Magnetic moments of Eu2Os5GaSi8 (I4/mmm)

The starting structure is that of Sm2Ru5Ga9 (I4/mmm), with Sm replaced by Eu, the Ga on one of its sites replaced by Si, and Ru replaced by Os.

Method
VASP relaxed the atoms and the lattice in PBE+U, with PBE PAW potentials (Si, Ga_d, Eu, Os), a 520 eV cutoff, Gaussian smearing of 0.1 eV, U = 6 eV on Eu f and 5×5×5 k-points along the computed cell's own vectors. The spins are collinear and spin–orbit coupling is left out, so no moment has an orbital part. An atom's moment is the part within a sphere round it, so the atoms' moments needn't add up to the cell's. In a test, a search of spin orders like the one below ended with antiparallel spins for three in four known antiferromagnets, and with parallel ones for seven in eight ferromagnets.

Computing times, on virtual CPUs of a shared Intel Xeon server
Method | k-points | Work | Runs | Total CPU time
PBE+U (VASP) | 5×5×5 | 1 cell of 16 atoms, relaxed | 7 | 5.5 h
A total includes any relaxation, mostly from another method's geometry, and further runs for band edges, spin states, other properties or references, whose cells and meshes can differ.

A machine-learned potential finds that the relaxed structure, once disturbed, distorts and gains about 88 meV per atom or more. The PBE+U formation energy is against the pure elements, each relaxed by the same method, and has no fitted corrections. In a test on known compounds, such values lay typically 0.05 eV per atom from measured enthalpies, and over 0.18 in one case of ten. It doesn't show whether the crystal is stable against other compounds.

Structure
The crystal is tetragonal, I4/mmm (No. 139), with a = 6.145 Å, c = 13.210 Å. These and the sites are of the conventional cell, and the computed one has 16 atoms.

Element | Site | Position | Spin moment in PBE+U (μB)
Si | 16m | 0.2021, 0.2021, 0.1527 | −0.01
Ga | 2b | 0, 0, 1/2 | 0.03
Eu | 4c | 0, 1/2, 0 | 6.66
Os | 4e | 0, 0, 0.3012 | 0.02
Os | 4d | 0, 1/2, 1/4 | 0.00
Os | 2a | 0, 0, 0 | 0.01

Results
Net spin moment of the 16-atom cell: PBE+U gives 14.03 μB
Formation energy: PBE+U gives −0.160 eV/atom
Volume: PBE+U gives 15.59 Å³ per atom

In PBE+U the state given has parallel spins, and no gap or one of under 0.1 eV. Its spins started with sizes of 7 μB on Eu. The crystal was first relaxed from a start with parallel spins, and one other pattern of signs was then tried at that geometry. The first state is the one given. The other had antiparallel spins that cancel, and lay within 1 meV per atom of Eu of it, above or below. So small a difference leaves the true order open. The relaxation kept the symmetry of the atoms and their starting spins. Any distortions of under 0.02 Å were then averaged out.